Relaxed structures: In7P6Sb

In In7P6Sb, one P atom in 12 (site 4 of 6) was replaced by Ge, Se or Te. All runs used one cell of 28 atoms, in which the atoms and the lattice relaxed.

In7P6Sb (P1), relaxed in HSE06:
28
Lattice="7.0213 2.1175 0.0034 0 8.4699 -0.0001 -1.2705 -4.235 12.6435" pbc="T T T"
Sb 4.487 2.116 0.44
Sb 4.487 6.351 0.44
In 3.762 4.234 2.044
In 3.762 8.469 2.044
P 1.232 0 2.32
P 1.232 4.235 2.32
In 0.575 2.117 3.625
In 0.575 6.352 3.625
P 5.092 4.235 4.211
P 5.092 8.47 4.211
In 4.443 2.117 5.511
In 4.443 6.352 5.511
P 1.888 2.118 5.837
P 1.888 6.352 5.837
In 1.255 0 7.152
In 1.255 4.235 7.152
P 5.759 2.118 7.711
P 5.759 6.352 7.711
In 5.116 0 9.023
In 5.116 4.235 9.023
P 2.567 0 9.348
P 2.567 4.235 9.348
In 1.893 -2.117 10.629
In 1.893 2.118 10.629
P -0.58 -2.117 11.226
P -0.58 2.118 11.226
In -1.062 0 12.609
In -1.062 4.235 12.609

Ge substituting for P (site 4 of 6) in In7P6Sb (P1), 1 in 12, relaxed in r2SCAN:
28
Lattice="7.0434 2.1015 -0.0197 -0.0019 8.4123 0.0012 -1.3158 -4.204 12.8238" pbc="T T T"
In 0.25 8.401 0
Sb 4.51 2.071 0.39
Sb 4.505 6.349 0.41
In 3.737 4.204 2.059
In 3.719 8.423 2.135
P 1.197 -0.022 2.396
P 1.214 4.233 2.378
In 0.556 2.113 3.686
In 0.564 6.303 3.747
P 5.083 4.21 4.215
P 5.088 8.408 4.27
In 4.428 2.122 5.566
In 4.429 6.29 5.582
P 1.872 2.107 5.899
P 1.879 6.304 5.948
In 1.231 0.012 7.248
In 1.232 4.192 7.264
P 5.755 2.111 7.75
P 5.749 6.299 7.772
In 5.125 0.01 9.109
In 5.126 4.195 9.122
P 2.56 0.012 9.434
P 2.576 4.183 9.449
In 1.873 -2.105 10.7
In 1.851 2.095 10.752
Ge -0.63 -2.1 11.392
P -0.625 2.106 11.389
In -1.08 0.015 12.818

Ge substituting for P (site 4 of 6) in In7P6Sb (P1), 1 in 12, relaxed in PBEsol:
28
Lattice="7.0078 2.0899 -0.0193 -0.0014 8.3645 0.0016 -1.309 -4.1797 12.7637" pbc="T T T"
In 0.235 4.198 0
In 0.256 8.35 0.005
Sb 4.493 2.053 0.382
Sb 4.483 6.323 0.405
In 3.722 4.179 2.042
In 3.7 8.379 2.134
P 1.189 -0.022 2.387
P 1.21 4.21 2.366
In 0.553 2.103 3.668
In 0.564 6.266 3.733
P 5.058 4.188 4.192
P 5.067 8.361 4.257
In 4.405 2.114 5.539
In 4.407 6.252 5.557
P 1.863 2.096 5.869
P 1.871 6.268 5.923
In 1.225 0.013 7.215
In 1.226 4.168 7.231
P 5.726 2.101 7.714
P 5.721 6.263 7.738
In 5.094 0.011 9.059
In 5.1 4.171 9.083
P 2.547 0.011 9.39
P 2.563 4.16 9.406
In 1.859 -2.094 10.651
In 1.839 2.083 10.7
Ge -0.637 -2.087 11.337
P -0.623 2.093 11.337

Ge substituting for P (site 4 of 6) in In7P6Sb (P1), 1 in 12, relaxed in HSE06:
28
Lattice="7.0321 2.1037 -0.0136 -0.0023 8.4225 0.001 -1.3025 -4.2095 12.8004" pbc="T T T"
Sb 4.509 2.079 0.392
Sb 4.501 6.357 0.41
In 3.735 4.214 2.059
In 3.72 8.435 2.13
P 1.199 -0.022 2.392
P 1.215 4.237 2.377
In 0.56 2.115 3.68
In 0.57 6.311 3.739
P 5.078 4.215 4.212
P 5.083 8.418 4.264
In 4.424 2.123 5.556
In 4.426 6.299 5.571
P 1.871 2.108 5.893
P 1.878 6.312 5.941
In 1.233 0.011 7.239
In 1.234 4.198 7.25
P 5.744 2.113 7.741
P 5.742 6.304 7.761
In 5.124 0.008 9.093
In 5.123 4.2 9.109
P 2.557 0.008 9.425
P 2.573 4.185 9.437
In 1.89 -2.112 10.689
In 1.856 2.096 10.737
Ge -0.629 -2.099 11.38
P -0.617 2.106 11.369
In -1.061 0.024 12.798
In -1.038 4.196 12.796

Se substituting for P (site 4 of 6) in In7P6Sb (P1), 1 in 12, relaxed in r2SCAN:
28
Lattice="7.0576 2.1371 0.0156 -0.0026 8.5568 0.0141 -1.2603 -4.257 12.7349" pbc="T T T"
In 0.204 4.395 0.051
In 0.181 8.426 0.063
Sb 4.486 2.145 0.485
Sb 4.504 6.423 0.475
In 3.783 4.295 2.091
In 3.768 8.547 2.098
P 1.233 -0.001 2.385
P 1.247 4.296 2.393
In 0.569 2.147 3.671
In 0.572 6.422 3.707
P 5.115 4.289 4.258
P 5.11 8.565 4.271
In 4.46 2.15 5.541
In 4.464 6.419 5.555
P 1.9 2.15 5.89
P 1.906 6.428 5.918
In 1.269 0.01 7.191
In 1.277 4.285 7.2
P 5.798 2.174 7.748
P 5.802 6.407 7.761
In 5.1 0.01 8.93
In 5.151 4.285 9.094
P 2.58 0.034 9.412
P 2.597 4.275 9.412
In 2.062 -2.135 10.679
In 1.946 2.162 10.732
Se -0.575 -2.126 11.29
P -0.551 2.164 11.29

Se substituting for P (site 4 of 6) in In7P6Sb (P1), 1 in 12, relaxed in PBEsol:
28
Lattice="7.0227 2.127 0.0138 -0.0021 8.5149 0.0138 -1.2572 -4.2365 12.663" pbc="T T T"
In 0.2 4.377 0.053
In 0.18 8.385 0.062
Sb 4.461 2.132 0.482
Sb 4.476 6.393 0.469
In 3.769 4.273 2.083
In 3.752 8.503 2.092
P 1.23 -0.001 2.371
P 1.245 4.273 2.378
In 0.566 2.136 3.647
In 0.569 6.389 3.678
P 5.093 4.268 4.24
P 5.089 8.523 4.252
In 4.437 2.139 5.512
In 4.441 6.389 5.526
P 1.89 2.139 5.853
P 1.896 6.397 5.878
In 1.261 0.009 7.146
In 1.267 4.264 7.152
P 5.769 2.165 7.707
P 5.774 6.376 7.719
In 5.071 0.011 8.882
In 5.121 4.266 9.042
P 2.563 0.034 9.356
P 2.58 4.254 9.352
In 2.043 -2.125 10.615
In 1.932 2.153 10.662
Se -0.579 -2.114 11.234
P -0.55 2.152 11.225

Se substituting for P (site 4 of 6) in In7P6Sb (P1), 1 in 12, relaxed in HSE06:
28
Lattice="7.0566 2.1435 0.0028 0.008 8.5477 -0.0165 -1.2742 -4.2995 12.7423" pbc="T T T"
In 0.203 4.405 0.04
In 0.189 8.426 0.039
Sb 4.508 6.405 0.443
Sb 4.484 2.133 0.471
In 3.788 4.285 2.067
In 3.785 8.533 2.061
P 1.242 -0.02 2.382
P 1.254 4.275 2.367
In 0.578 2.132 3.658
In 0.587 6.403 3.684
P 5.123 4.27 4.229
P 5.124 8.539 4.232
In 4.46 2.138 5.518
In 4.474 6.402 5.523
P 1.902 2.127 5.876
P 1.916 6.397 5.894
In 1.263 -0.006 7.182
In 1.273 4.261 7.182
P 5.791 2.151 7.729
P 5.8 6.378 7.736
In 5.084 -0.003 8.918
In 5.139 4.262 9.066
P 2.565 0.002 9.406
P 2.585 4.24 9.399
In 2.042 -2.154 10.681
In 1.927 2.13 10.716
Se -0.593 -2.163 11.298
P -0.566 2.116 11.278

Te substituting for P (site 4 of 6) in In7P6Sb (P1), 1 in 12, relaxed in r2SCAN:
28
Lattice="7.0836 2.1499 0.0167 -0.0031 8.6096 0.0115 -1.2615 -4.2871 12.8034" pbc="T T T"
In 0.156 4.517 0.141
In 0.161 8.391 0.161
Sb 4.487 2.138 0.506
Sb 4.476 6.478 0.48
In 3.8 4.322 2.086
In 3.769 8.593 2.132
P 1.259 4.331 2.437
P 1.242 -0.014 2.456
In 0.57 2.164 3.703
In 0.581 6.453 3.771
P 5.131 4.316 4.258
P 5.129 8.612 4.3
In 4.474 2.174 5.54
In 4.488 6.445 5.569
P 1.911 2.164 5.918
P 1.927 6.46 5.965
In 1.276 0.01 7.208
In 1.287 4.305 7.236
P 5.828 2.202 7.741
P 5.827 6.429 7.781
In 5.078 0.022 8.847
In 5.183 4.296 9.126
P 2.588 0.051 9.432
P 2.628 4.277 9.446
In 2.208 -2.151 10.692
In 1.95 2.174 10.775
Te -0.584 -2.134 11.366
P -0.559 2.171 11.356

Te substituting for P (site 4 of 6) in In7P6Sb (P1), 1 in 12, relaxed in PBEsol:
28
Lattice="7.0468 2.1392 0.0162 -0.0022 8.5641 0.0119 -1.2565 -4.2639 12.733" pbc="T T T"
In 0.161 4.494 0.139
In 0.164 8.347 0.158
Sb 4.463 2.127 0.501
Sb 4.456 6.445 0.477
In 3.783 4.3 2.078
In 3.752 8.549 2.124
P 1.237 -0.013 2.442
P 1.256 4.308 2.426
In 0.566 2.152 3.679
In 0.577 6.419 3.746
P 5.106 4.294 4.239
P 5.105 8.568 4.281
In 4.448 2.162 5.512
In 4.464 6.412 5.54
P 1.899 2.153 5.884
P 1.916 6.427 5.931
In 1.268 0.01 7.166
In 1.278 4.283 7.192
P 5.797 2.194 7.701
P 5.798 6.395 7.74
In 5.05 0.023 8.802
In 5.154 4.276 9.077
P 2.571 0.051 9.379
P 2.613 4.253 9.39
In 2.188 -2.14 10.631
In 1.941 2.163 10.715
Te -0.585 -2.123 11.306
P -0.554 2.161 11.29

Te substituting for P (site 4 of 6) in In7P6Sb (P1), 1 in 12, relaxed in HSE06:
28
Lattice="7.0878 2.1543 0.0064 0.0112 8.5806 -0.0197 -1.2733 -4.3212 12.8127" pbc="T T T"
In 0.168 4.513 0.125
In 0.171 8.363 0.122
Sb 4.497 2.125 0.497
Sb 4.498 6.449 0.455
In 3.809 4.306 2.072
In 3.781 8.566 2.096
P 1.241 -0.03 2.443
P 1.271 4.298 2.414
In 0.582 2.147 3.696
In 0.589 6.417 3.736
P 5.144 4.288 4.239
P 5.145 8.57 4.256
In 4.473 2.154 5.527
In 4.495 6.419 5.537
P 1.914 2.134 5.912
P 1.933 6.418 5.934
In 1.269 -0.007 7.211
In 1.289 4.275 7.22
P 5.823 2.172 7.731
P 5.833 6.392 7.746
In 5.064 0.003 8.841
In 5.188 4.276 9.103
P 2.58 0.015 9.433
P 2.632 4.237 9.429
In 2.197 -2.168 10.709
In 1.95 2.141 10.77
P -0.555 2.115 11.336
Te -0.593 -2.179 11.365
